Relaxed structures: InSe

One point defect at a time was put into strained InSe: Se vacancy (site 1 of 2); Se vacancy (site 2 of 2); In vacancy (site 2 of 2). The perfect cell has 28 atoms. Its lattice was held, and the atoms relaxed.

InSe (R3m), under -0.5% of biaxial strain in the (0001) plane, relaxed in PBE+D3(BJ):
{"group": "R3m", "cell": {"a": 4.018, "c": 24.998}, "sites": [["In", "3a", 0, 0, 0.888], ["In", "3a", 0, 0, 0.9997], ["Se", "3a", 0, 0, 0.1696], ["Se", "3a", 0, 0, 0.3849]]}

A neutral Se vacancy (site 1 of 2) in InSe (R3m), under -0.5% of biaxial strain in the (0001) plane, 28-atom cell, relaxed in PBE+D3(BJ):
{"group": "R3", "cell": {"a": 10.631, "c": 24.998}, "sites": [["In", "3a", 0, 0, 0.5705], ["In", "3a", 0, 0, 0.6823], ["In", "9b", 0.0369, 0.1983, 0.2382], ["In", "9b", 0.044, 0.2296, 0.3516], ["In", "9b", 0.1445, 0.7173, 0.6818], ["In", "9b", 0.1474, 0.7236, 0.5699], ["Se", "3a", 0, 0, 0.4089], ["Se", "9b", 0.0497, 0.2366, 0.0676], ["Se", "9b", 0.0594, 0.2511, 0.854], ["Se", "9b", 0.1434, 0.7154, 0.4005], ["Se", "9b", 0.1446, 0.7281, 0.1883]]}

A neutral Se vacancy (site 2 of 2) in InSe (R3m), under -0.5% of biaxial strain in the (0001) plane, 28-atom cell, relaxed in PBE+D3(BJ):
{"group": "R3", "cell": {"a": 10.631, "c": 24.998}, "sites": [["In", "3a", 0, 0, 0.003], ["In", "3a", 0, 0, 0.1145], ["In", "9b", 0.0386, 0.1988, 0.7787], ["In", "9b", 0.0457, 0.2296, 0.6654], ["In", "9b", 0.1452, 0.7183, 0.0014], ["In", "9b", 0.147, 0.7238, 0.1133], ["Se", "3a", 0, 0, 0.6075], ["Se", "9b", 0.0513, 0.2391, 0.2828], ["Se", "9b", 0.0596, 0.2519, 0.4953], ["Se", "9b", 0.1438, 0.7273, 0.8295], ["Se", "9b", 0.1449, 0.7143, 0.6165]]}

A neutral In vacancy (site 2 of 2) in InSe (R3m), under -0.5% of biaxial strain in the (0001) plane, 28-atom cell, relaxed in PBE+D3(BJ):
{"group": "R3", "cell": {"a": 10.631, "c": 24.998}, "sites": [["In", "3a", 0, 0, 0.9152], ["In", "9b", 0.0422, 0.2337, 0.5267], ["In", "9b", 0.0437, 0.2319, 0.639], ["In", "9b", 0.1484, 0.7157, 0.8583], ["In", "9b", 0.1487, 0.7167, 0.9706], ["Se", "3a", 0, 0, 0.4727], ["Se", "3a", 0, 0, 0.6946], ["Se", "9b", 0.0516, 0.241, 0.1383], ["Se", "9b", 0.0522, 0.2397, 0.3578], ["Se", "9b", 0.1692, 0.7078, 0.6663], ["Se", "9b", 0.1698, 0.7092, 0.4976]]}
